Relaxed structures: RuNiGaAl

In RuNiGaAl, one Al atom in 8 was replaced by Si or Sn. All runs used one cell of 32 atoms, in which the atoms and the lattice relaxed.

RuNiGaAl (Pmmm), relaxed in r2SCAN+SOC:
{"group": "Pmmm", "cell": {"a": 3.033, "b": 4.067, "c": 4.091}, "sites": [["Al", "1d", 0.5, 0, 0.5], ["Ga", "1f", 0.5, 0.5, 0], ["Ni", "1a", 0, 0, 0], ["Ru", "1g", 0, 0.5, 0.5]]}

RuNiGaAl (Pmmm), relaxed in HISS:
{"group": "Pmmm", "cell": {"a": 3.018, "b": 4.042, "c": 4.06}, "sites": [["Al", "1d", 0.5, 0, 0.5], ["Ga", "1f", 0.5, 0.5, 0], ["Ni", "1a", 0, 0, 0], ["Ru", "1g", 0, 0.5, 0.5]]}

Si substituting for Al in RuNiGaAl (Pmmm), 1 in 8, relaxed in r2SCAN:
{"group": "Immm", "cell": {"a": 8.134, "b": 8.194, "c": 12.064}, "sites": [["Al", "2b", 0, 0.5, 0.5], ["Al", "2c", 0, 0, 0.5], ["Al", "2d", 0, 0.5, 0], ["Al", "4i", 0, 0, 0.2522], ["Al", "4j", 0, 0.5, 0.2505], ["Ga", "8k", 0.25, 0.25, 0.25], ["Ga", "8n", 0.2458, 0.2477, 0.5], ["Ni", "8l", 0, 0.2458, 0.121], ["Ni", "8l", 0, 0.2515, 0.3742], ["Ru", "8m", 0.2436, 0, 0.1223], ["Ru", "8m", 0.2492, 0.5, 0.1257], ["Si", "2a", 0, 0, 0]]}

Si substituting for Al in RuNiGaAl (Pmmm), 1 in 8, relaxed in PBEsol:
{"group": "Immm", "cell": {"a": 8.131, "b": 8.191, "c": 12.014}, "sites": [["Al", "2a", 0, 0, 0], ["Al", "2b", 0, 0.5, 0.5], ["Al", "2c", 0, 0, 0.5], ["Al", "4i", 0, 0, 0.2506], ["Al", "4j", 0, 0.5, 0.2523], ["Ga", "8k", 0.25, 0.25, 0.25], ["Ga", "8n", 0.2458, 0.2523, 0.5], ["Ni", "8l", 0, 0.2485, 0.3742], ["Ni", "8l", 0, 0.2543, 0.1209], ["Ru", "8m", 0.2435, 0.5, 0.1222], ["Ru", "8m", 0.2491, 0, 0.1257], ["Si", "2d", 0, 0.5, 0]]}

Si substituting for Al in RuNiGaAl (Pmmm), 1 in 8, relaxed in r2SCAN+SOC:
{"group": "Immm", "cell": {"a": 8.133, "b": 8.193, "c": 12.069}, "sites": [["Al", "2b", 0, 0.5, 0.5], ["Al", "2c", 0, 0, 0.5], ["Al", "2d", 0, 0.5, 0], ["Al", "4i", 0, 0, 0.2522], ["Al", "4j", 0, 0.5, 0.2505], ["Ga", "8k", 0.25, 0.25, 0.25], ["Ga", "8n", 0.2458, 0.2477, 0.5], ["Ni", "8l", 0, 0.2458, 0.121], ["Ni", "8l", 0, 0.2515, 0.3742], ["Ru", "8m", 0.2437, 0, 0.1223], ["Ru", "8m", 0.2492, 0.5, 0.1257], ["Si", "2a", 0, 0, 0]]}

Si substituting for Al in RuNiGaAl (Pmmm), 1 in 8, relaxed in HSE06:
{"group": "Immm", "cell": {"a": 8.102, "b": 8.166, "c": 12.1}, "sites": [["Al", "2b", 0, 0.5, 0.5], ["Al", "2c", 0, 0, 0.5], ["Al", "2d", 0, 0.5, 0], ["Al", "4i", 0, 0, 0.2523], ["Al", "4j", 0, 0.5, 0.2505], ["Ga", "8k", 0.25, 0.25, 0.25], ["Ga", "8n", 0.2465, 0.2477, 0.5], ["Ni", "8l", 0, 0.2463, 0.1217], ["Ni", "8l", 0, 0.2517, 0.3745], ["Ru", "8m", 0.2434, 0, 0.1222], ["Ru", "8m", 0.2494, 0.5, 0.1257], ["Si", "2a", 0, 0, 0]]}

Si substituting for Al in RuNiGaAl (Pmmm), 1 in 8, relaxed in HISS:
{"group": "Immm", "cell": {"a": 8.059, "b": 8.119, "c": 12.054}, "sites": [["Al", "2b", 0, 0.5, 0.5], ["Al", "2c", 0, 0, 0.5], ["Al", "2d", 0, 0.5, 0], ["Al", "4i", 0, 0, 0.2522], ["Al", "4j", 0, 0.5, 0.2506], ["Ga", "8k", 0.25, 0.25, 0.25], ["Ga", "8n", 0.2468, 0.2478, 0.5], ["Ni", "8l", 0, 0.2464, 0.1218], ["Ni", "8l", 0, 0.2516, 0.3747], ["Ru", "8m", 0.2434, 0, 0.1223], ["Ru", "8m", 0.2495, 0.5, 0.1256], ["Si", "2a", 0, 0, 0]]}

Sn substituting for Al in RuNiGaAl (Pmmm), 1 in 8, relaxed in r2SCAN:
{"group": "Immm", "cell": {"a": 8.218, "b": 8.235, "c": 12.155}, "sites": [["Al", "2a", 0, 0, 0], ["Al", "2b", 0, 0.5, 0.5], ["Al", "2c", 0, 0, 0.5], ["Al", "4i", 0, 0, 0.2515], ["Al", "4j", 0, 0.5, 0.2529], ["Ga", "8k", 0.25, 0.25, 0.25], ["Ga", "8n", 0.2471, 0.2575, 0.5], ["Ni", "8m", 0.2463, 0, 0.372], ["Ni", "8m", 0.2499, 0.5, 0.3731], ["Ru", "8l", 0, 0.2451, 0.1266], ["Ru", "8l", 0, 0.2497, 0.3753], ["Sn", "2d", 0, 0.5, 0]]}

Sn substituting for Al in RuNiGaAl (Pmmm), 1 in 8, relaxed in PBEsol:
{"group": "Immm", "cell": {"a": 8.213, "b": 8.232, "c": 12.098}, "sites": [["Al", "2a", 0, 0, 0], ["Al", "2b", 0, 0.5, 0.5], ["Al", "2c", 0, 0, 0.5], ["Al", "4i", 0, 0, 0.2516], ["Al", "4j", 0, 0.5, 0.2528], ["Ga", "8k", 0.25, 0.25, 0.25], ["Ga", "8n", 0.2472, 0.2573, 0.5], ["Ni", "8m", 0.2462, 0, 0.3722], ["Ni", "8m", 0.25, 0, 0.127], ["Ru", "8l", 0, 0.2451, 0.1266], ["Ru", "8l", 0, 0.2498, 0.3753], ["Sn", "2d", 0, 0.5, 0]]}

Sn substituting for Al in RuNiGaAl (Pmmm), 1 in 8, relaxed in r2SCAN+SOC:
{"group": "Immm", "cell": {"a": 8.217, "b": 8.233, "c": 12.159}, "sites": [["Al", "2a", 0, 0, 0], ["Al", "2b", 0, 0.5, 0.5], ["Al", "2c", 0, 0, 0.5], ["Al", "4i", 0, 0, 0.2515], ["Al", "4j", 0, 0.5, 0.253], ["Ga", "8k", 0.25, 0.25, 0.25], ["Ga", "8n", 0.2471, 0.2575, 0.5], ["Ni", "8m", 0.2464, 0, 0.372], ["Ni", "8m", 0.2499, 0.5, 0.3731], ["Ru", "8l", 0, 0.2451, 0.1266], ["Ru", "8l", 0, 0.2497, 0.3753], ["Sn", "2d", 0, 0.5, 0]]}

Sn substituting for Al in RuNiGaAl (Pmmm), 1 in 8, relaxed in HSE06:
{"group": "Immm", "cell": {"a": 8.186, "b": 8.203, "c": 12.193}, "sites": [["Al", "2a", 0, 0, 0], ["Al", "2b", 0, 0.5, 0.5], ["Al", "2c", 0, 0, 0.5], ["Al", "4i", 0, 0, 0.2514], ["Al", "4j", 0, 0.5, 0.2532], ["Ga", "8k", 0.25, 0.25, 0.25], ["Ga", "8n", 0.247, 0.257, 0.5], ["Ni", "8m", 0.2466, 0, 0.372], ["Ni", "8m", 0.2497, 0.5, 0.3734], ["Ru", "8l", 0, 0.2452, 0.1266], ["Ru", "8l", 0, 0.2496, 0.3753], ["Sn", "2d", 0, 0.5, 0]]}

Sn substituting for Al in RuNiGaAl (Pmmm), 1 in 8, relaxed in HISS:
{"group": "Immm", "cell": {"a": 8.139, "b": 8.16, "c": 12.147}, "sites": [["Al", "2a", 0, 0, 0], ["Al", "2b", 0, 0.5, 0.5], ["Al", "2c", 0, 0, 0.5], ["Al", "4i", 0, 0, 0.2514], ["Al", "4j", 0, 0.5, 0.2531], ["Ga", "8k", 0.25, 0.25, 0.25], ["Ga", "8n", 0.247, 0.257, 0.5], ["Ni", "8m", 0.2469, 0, 0.3722], ["Ni", "8m", 0.2496, 0.5, 0.3735], ["Ru", "8l", 0, 0.2452, 0.1265], ["Ru", "8l", 0, 0.2496, 0.3752], ["Sn", "2d", 0, 0.5, 0]]}
